Relaxed structures: LiF

In LiF, one F atom in 27 was replaced by H, O or S. All runs used one cell of 54 atoms, in which the atoms and the lattice relaxed.

LiF (Fm-3m), relaxed in vdW-DF2 (SIESTA):
{"group": "Fm-3m", "cell": {"a": 4.123}, "sites": [["F", "4b", 0, 0, 0.5], ["Li", "4a", 0, 0, 0]]}

H substituting for F in LiF (Fm-3m), 1 in 27, relaxed in vdW-DF2 (SIESTA):
{"group": "Fm-3m", "cell": {"a": 12.366}, "sites": [["F", "24e", 0, 0, 0.1667], ["F", "32f", 0.1667, 0.1667, 0.1667], ["F", "48i", 0, 0.1666, 0.3334], ["H", "4b", 0, 0, 0.5], ["Li", "4a", 0, 0, 0], ["Li", "24e", 0, 0, 0.3333], ["Li", "32f", 0.1666, 0.1666, 0.3334], ["Li", "48h", 0, 0.1667, 0.1667]]}

O substituting for F in LiF (Fm-3m), 1 in 27, spin-polarized, relaxed in vdW-DF2 (SIESTA):
{"group": "Fm-3m", "cell": {"a": 12.388}, "sites": [["F", "24e", 0, 0, 0.1664], ["F", "32f", 0.1666, 0.1666, 0.1666], ["F", "48i", 0, 0.1673, 0.3327], ["Li", "4a", 0, 0, 0], ["Li", "24e", 0, 0, 0.3312], ["Li", "32f", 0.1666, 0.1666, 0.3334], ["Li", "48h", 0, 0.1667, 0.1667], ["O", "4b", 0, 0, 0.5]]}

S substituting for F in LiF (Fm-3m), 1 in 27, spin-polarized, relaxed in r2SCAN (our DFT code):
{"group": "Fm-3m", "cell": {"a": 12.185}, "sites": [["F", "24e", 0, 0, 0.1639], ["F", "32f", 0.1663, 0.1663, 0.1663], ["F", "48i", 0, 0.1711, 0.3289], ["Li", "4a", 0, 0, 0], ["Li", "24e", 0, 0, 0.3149], ["Li", "32f", 0.1667, 0.1667, 0.3333], ["Li", "48h", 0, 0.1678, 0.1678], ["S", "4b", 0, 0, 0.5]]}

S substituting for F in LiF (Fm-3m), 1 in 27, spin-polarized, relaxed in PBE (our DFT code):
{"group": "Fm-3m", "cell": {"a": 12.406}, "sites": [["F", "24e", 0, 0, 0.1646], ["F", "32f", 0.1664, 0.1664, 0.1664], ["F", "48i", 0, 0.171, 0.329], ["Li", "4a", 0, 0, 0], ["Li", "24e", 0, 0, 0.3153], ["Li", "32f", 0.1667, 0.1667, 0.3333], ["Li", "48h", 0, 0.1681, 0.1681], ["S", "4b", 0, 0, 0.5]]}

S substituting for F in LiF (Fm-3m), 1 in 27, spin-polarized, relaxed in vdW-DF2 (SIESTA):
{"group": "Fm-3m", "cell": {"a": 12.587}, "sites": [["F", "24e", 0, 0, 0.1647], ["F", "32f", 0.1664, 0.1664, 0.1664], ["F", "48i", 0, 0.1709, 0.3291], ["Li", "4a", 0, 0, 0], ["Li", "24e", 0, 0, 0.3158], ["Li", "32f", 0.1667, 0.1667, 0.3333], ["Li", "48h", 0, 0.1679, 0.1679], ["S", "4b", 0, 0, 0.5]]}
